Relaxed structures: NaZr2VF11

In NaZr2VF11, one V atom in 4 was replaced by Mo or Ta. All runs used one cell of 60 atoms, in which the atoms and the lattice relaxed.

NaZr2VF11 (C2/m), spin-polarized, relaxed in HSE06:
{"group": "C2/m", "cell": {"a": 9.191, "b": 6.796, "c": 7.811, "beta": 116.0}, "sites": [["F", "2d", 0, 0.5, 0.5], ["F", "4g", 0, 0.3307, 0], ["F", "4i", 0.2316, 0.5, 0.8887], ["F", "4i", 0.2484, 0.5, 0.3527], ["F", "8j", 0.0126, 0.2087, 0.3089], ["Na", "2a", 0, 0, 0], ["V", "2c", 0, 0, 0.5], ["Zr", "4i", 0.0043, 0.5, 0.2349]]}

NaZr2VF11 (C2/m), spin-polarized, relaxed in PBEsol:
{"group": "C2/m", "cell": {"a": 9.141, "b": 6.739, "c": 7.771, "beta": 116.17}, "sites": [["F", "2d", 0, 0.5, 0.5], ["F", "4g", 0, 0.3287, 0], ["F", "4i", 0.2318, 0.5, 0.8899], ["F", "4i", 0.247, 0, 0.6443], ["F", "8j", 0.0139, 0.2047, 0.3108], ["Na", "2a", 0, 0, 0], ["V", "2c", 0, 0, 0.5], ["Zr", "4i", 0.006, 0.5, 0.2358]]}

Mo substituting for V in NaZr2VF11 (C2/m), 1 in 4, spin-polarized, relaxed in HSE06:
{"group": "C2/m", "cell": {"a": 15.639, "b": 13.645, "c": 9.209, "beta": 115.95}, "sites": [["F", "2c", 0, 0, 0.5], ["F", "2d", 0, 0.5, 0.5], ["F", "4g", 0, 0.2473, 0], ["F", "4i", 0.0725, 0, 0.2509], ["F", "4i", 0.0757, 0.5, 0.2593], ["F", "4i", 0.1937, 0, 0.7305], ["F", "4i", 0.1962, 0.5, 0.7369], ["F", "8j", 0.0731, 0.2484, 0.7516], ["F", "8j", 0.0954, 0.1452, 0.4879], ["F", "8j", 0.0956, 0.3926, 0.9863], ["F", "8j", 0.0967, 0.1024, 0.9873], ["F", "8j", 0.0967, 0.3544, 0.4919], ["F", "8j", 0.1937, 0.2481, 0.2308], ["F", "8j", 0.2488, 0.0845, 0.4967], ["F", "8j", 0.2497, 0.1655, 0.9978], ["Mo", "2b", 0, 0.5, 0], ["Na", "4f", 0.25, 0.25, 0.5], ["Na", "4i", 0.233, 0, 0.9946], ["V", "2a", 0, 0, 0], ["V", "4h", 0, 0.2498, 0.5], ["Zr", "4i", 0.1324, 0, 0.4951], ["Zr", "4i", 0.1338, 0.5, 0.5012], ["Zr", "8j", 0.1328, 0.2486, 0.9953]]}

Mo substituting for V in NaZr2VF11 (C2/m), 1 in 4, spin-polarized, relaxed in PBEsol:
{"group": "C2/m", "cell": {"a": 15.56, "b": 13.524, "c": 9.156, "beta": 116.13}, "sites": [["F", "2c", 0, 0, 0.5], ["F", "2d", 0, 0.5, 0.5], ["F", "4g", 0, 0.2495, 0], ["F", "4i", 0.0711, 0, 0.2466], ["F", "4i", 0.0727, 0.5, 0.2523], ["F", "4i", 0.1944, 0, 0.7313], ["F", "4i", 0.1965, 0.5, 0.738], ["F", "8j", 0.0714, 0.2494, 0.7468], ["F", "8j", 0.0945, 0.1472, 0.487], ["F", "8j", 0.0952, 0.1013, 0.986], ["F", "8j", 0.0952, 0.3966, 0.9859], ["F", "8j", 0.0957, 0.3523, 0.4897], ["F", "8j", 0.1942, 0.2488, 0.2312], ["F", "8j", 0.2487, 0.0855, 0.4971], ["F", "8j", 0.2499, 0.1643, 0.9982], ["Mo", "2b", 0, 0.5, 0], ["Na", "4f", 0.25, 0.25, 0.5], ["Na", "4i", 0.2298, 0, 0.9939], ["V", "2a", 0, 0, 0], ["V", "4h", 0, 0.25, 0.5], ["Zr", "4i", 0.1321, 0, 0.4938], ["Zr", "4i", 0.1335, 0.5, 0.5001], ["Zr", "8j", 0.1325, 0.2491, 0.9937]]}

Mo substituting for V in NaZr2VF11 (C2/m), 1 in 4, spin-polarized, relaxed in r2SCAN:
{"group": "C2/m", "cell": {"a": 15.625, "b": 13.553, "c": 9.193, "beta": 116.36}, "sites": [["F", "2c", 0, 0, 0.5], ["F", "2d", 0, 0.5, 0.5], ["F", "4g", 0, 0.2485, 0], ["F", "4i", 0.0722, 0, 0.2495], ["F", "4i", 0.0737, 0.5, 0.2545], ["F", "4i", 0.1959, 0, 0.734], ["F", "4i", 0.1985, 0.5, 0.7405], ["F", "8j", 0.0727, 0.2493, 0.7501], ["F", "8j", 0.0956, 0.1468, 0.4882], ["F", "8j", 0.0958, 0.3957, 0.9875], ["F", "8j", 0.0966, 0.1013, 0.9871], ["F", "8j", 0.0969, 0.3527, 0.4907], ["F", "8j", 0.1959, 0.2485, 0.2337], ["F", "8j", 0.2487, 0.0856, 0.4976], ["F", "8j", 0.25, 0.3357, 0.0019], ["Mo", "2b", 0, 0.5, 0], ["Na", "4f", 0.25, 0.25, 0.5], ["Na", "4i", 0.2285, 0, 0.9934], ["V", "2a", 0, 0, 0], ["V", "4h", 0, 0.2501, 0.5], ["Zr", "4i", 0.133, 0, 0.4961], ["Zr", "4i", 0.1342, 0.5, 0.502], ["Zr", "8j", 0.1333, 0.2488, 0.996]]}

Ta substituting for V in NaZr2VF11 (C2/m), 1 in 4, spin-polarized, relaxed in HSE06:
{"group": "C2/m", "cell": {"a": 15.669, "b": 13.609, "c": 9.246, "beta": 116.29}, "sites": [["F", "2c", 0, 0, 0.5], ["F", "2d", 0, 0.5, 0.5], ["F", "4g", 0, 0.2568, 0], ["F", "4i", 0.072, 0, 0.2511], ["F", "4i", 0.0739, 0.5, 0.2594], ["F", "4i", 0.1953, 0, 0.7299], ["F", "4i", 0.1971, 0.5, 0.7381], ["F", "8j", 0.0722, 0.2496, 0.7512], ["F", "8j", 0.0939, 0.1059, 0.9887], ["F", "8j", 0.0956, 0.1455, 0.4884], ["F", "8j", 0.0971, 0.3541, 0.4933], ["F", "8j", 0.101, 0.3981, 0.9805], ["F", "8j", 0.1935, 0.2525, 0.23], ["F", "8j", 0.2471, 0.1657, 0.9966], ["F", "8j", 0.2487, 0.0846, 0.4959], ["Na", "4f", 0.25, 0.25, 0.5], ["Na", "4i", 0.2411, 0, 0.9952], ["Ta", "2b", 0, 0.5, 0], ["V", "2a", 0, 0, 0], ["V", "4h", 0, 0.25, 0.5], ["Zr", "4i", 0.1323, 0, 0.4947], ["Zr", "4i", 0.1343, 0.5, 0.5029], ["Zr", "8j", 0.1327, 0.2509, 0.9948]]}

Ta substituting for V in NaZr2VF11 (C2/m), 1 in 4, spin-polarized, relaxed in PBEsol:
{"group": "C2/m", "cell": {"a": 15.587, "b": 13.503, "c": 9.166, "beta": 116.2}, "sites": [["F", "2c", 0, 0, 0.5], ["F", "2d", 0, 0.5, 0.5], ["F", "4g", 0, 0.2563, 0], ["F", "4i", 0.0707, 0, 0.2466], ["F", "4i", 0.0723, 0.5, 0.251], ["F", "4i", 0.1949, 0, 0.7312], ["F", "4i", 0.1973, 0.5, 0.7398], ["F", "8j", 0.0707, 0.2503, 0.7467], ["F", "8j", 0.0935, 0.1034, 0.9871], ["F", "8j", 0.0946, 0.1473, 0.4873], ["F", "8j", 0.0958, 0.352, 0.4905], ["F", "8j", 0.0993, 0.4007, 0.9834], ["F", "8j", 0.1936, 0.2519, 0.2309], ["F", "8j", 0.2481, 0.1644, 0.9972], ["F", "8j", 0.2485, 0.0855, 0.4965], ["Na", "4f", 0.25, 0.25, 0.5], ["Na", "4i", 0.2285, 0, 0.9929], ["Ta", "2b", 0, 0.5, 0], ["V", "2a", 0, 0, 0], ["V", "4h", 0, 0.2502, 0.5], ["Zr", "4i", 0.132, 0, 0.4937], ["Zr", "4i", 0.134, 0.5, 0.502], ["Zr", "8j", 0.1325, 0.2508, 0.9934]]}

Ta substituting for V in NaZr2VF11 (C2/m), 1 in 4, spin-polarized, relaxed in r2SCAN:
{"group": "C2/m", "cell": {"a": 15.656, "b": 13.512, "c": 9.21, "beta": 116.5}, "sites": [["F", "2c", 0, 0, 0.5], ["F", "2d", 0, 0.5, 0.5], ["F", "4g", 0, 0.2572, 0], ["F", "4i", 0.0716, 0, 0.2495], ["F", "4i", 0.0733, 0.5, 0.2547], ["F", "4i", 0.1964, 0, 0.7335], ["F", "4i", 0.1993, 0.5, 0.7416], ["F", "8j", 0.0719, 0.2505, 0.7499], ["F", "8j", 0.0944, 0.1043, 0.9886], ["F", "8j", 0.0958, 0.1471, 0.4886], ["F", "8j", 0.0973, 0.3523, 0.492], ["F", "8j", 0.1016, 0.4011, 0.984], ["F", "8j", 0.1953, 0.2524, 0.2332], ["F", "8j", 0.2475, 0.1645, 0.9971], ["F", "8j", 0.2485, 0.0856, 0.4967], ["Na", "4f", 0.25, 0.25, 0.5], ["Na", "4i", 0.2297, 0, 0.993], ["Ta", "2b", 0, 0.5, 0], ["V", "2a", 0, 0, 0], ["V", "4h", 0, 0.2502, 0.5], ["Zr", "4i", 0.1328, 0, 0.4958], ["Zr", "4i", 0.1347, 0.5, 0.5035], ["Zr", "8j", 0.1333, 0.2516, 0.9956]]}
